Relaxed structures: GeSi5N8

Biaxial strain was applied to GeSi5N8 in the (110) plane. Positive strain is tensile. The atoms and the rest of the lattice relaxed, so that the only stress is the imposed one.

GeSi5N8 (I-4), +1% biaxial strain in the (110) plane, relaxed in PBE (VASP):
{"group": "C2", "cell": {"a": 9.192, "b": 6.65, "c": 6.549, "beta": 134.54}, "sites": [["Ge", "2a", 0, 0.0003, 0], ["N", "4c", 0.0332, 0.4054, 0.314], ["N", "4c", 0.0353, 0.8364, 0.262], ["N", "4c", 0.2186, 0.0947, 0.7526], ["N", "4c", 0.2273, 0.1636, 0.1929], ["Si", "2b", 0, 0.2503, 0.5], ["Si", "4c", 0.1204, 0.6231, 0.8711], ["Si", "4c", 0.2486, 0.8765, 0.628]]}

GeSi5N8 (I-4), +2% biaxial strain in the (110) plane, relaxed in PBE (VASP):
{"group": "C2", "cell": {"a": 9.142, "b": 6.716, "c": 6.563, "beta": 134.08}, "sites": [["Ge", "2a", 0, 0.0006, 0], ["N", "4c", 0.0331, 0.4063, 0.3142], ["N", "4c", 0.0361, 0.8356, 0.2619], ["N", "4c", 0.2176, 0.0938, 0.7523], ["N", "4c", 0.227, 0.1644, 0.1928], ["Si", "2b", 0, 0.2505, 0.5], ["Si", "4c", 0.1199, 0.623, 0.8715], ["Si", "4c", 0.2475, 0.8763, 0.6273]]}

GeSi5N8 (I-4), +3% biaxial strain in the (110) plane, relaxed in PBE (VASP):
{"group": "C2", "cell": {"a": 9.092, "b": 6.782, "c": 6.577, "beta": 133.64}, "sites": [["Ge", "2a", 0, 0.0008, 0], ["N", "4c", 0.0329, 0.4071, 0.3143], ["N", "4c", 0.0369, 0.8348, 0.262], ["N", "4c", 0.2167, 0.0931, 0.7521], ["N", "4c", 0.2267, 0.1652, 0.1927], ["Si", "2b", 0, 0.2507, 0.5], ["Si", "4c", 0.1193, 0.623, 0.8717], ["Si", "4c", 0.2466, 0.8761, 0.6268]]}

GeSi5N8 (I-4), +3% biaxial strain in the (110) plane, other dimensions held, relaxed in PBE (VASP):
{"group": "C2", "cell": {"a": 9.243, "b": 6.782, "c": 6.635, "beta": 134.15}, "sites": [["Ge", "2a", 0, 0.0004, 0], ["N", "4c", 0.0342, 0.4072, 0.3162], ["N", "4c", 0.037, 0.8345, 0.2622], ["N", "4c", 0.2168, 0.0929, 0.7524], ["N", "4c", 0.2261, 0.1655, 0.1908], ["Si", "2b", 0, 0.2505, 0.5], ["Si", "4c", 0.12, 0.6232, 0.8713], ["Si", "4c", 0.2477, 0.8762, 0.6274]]}
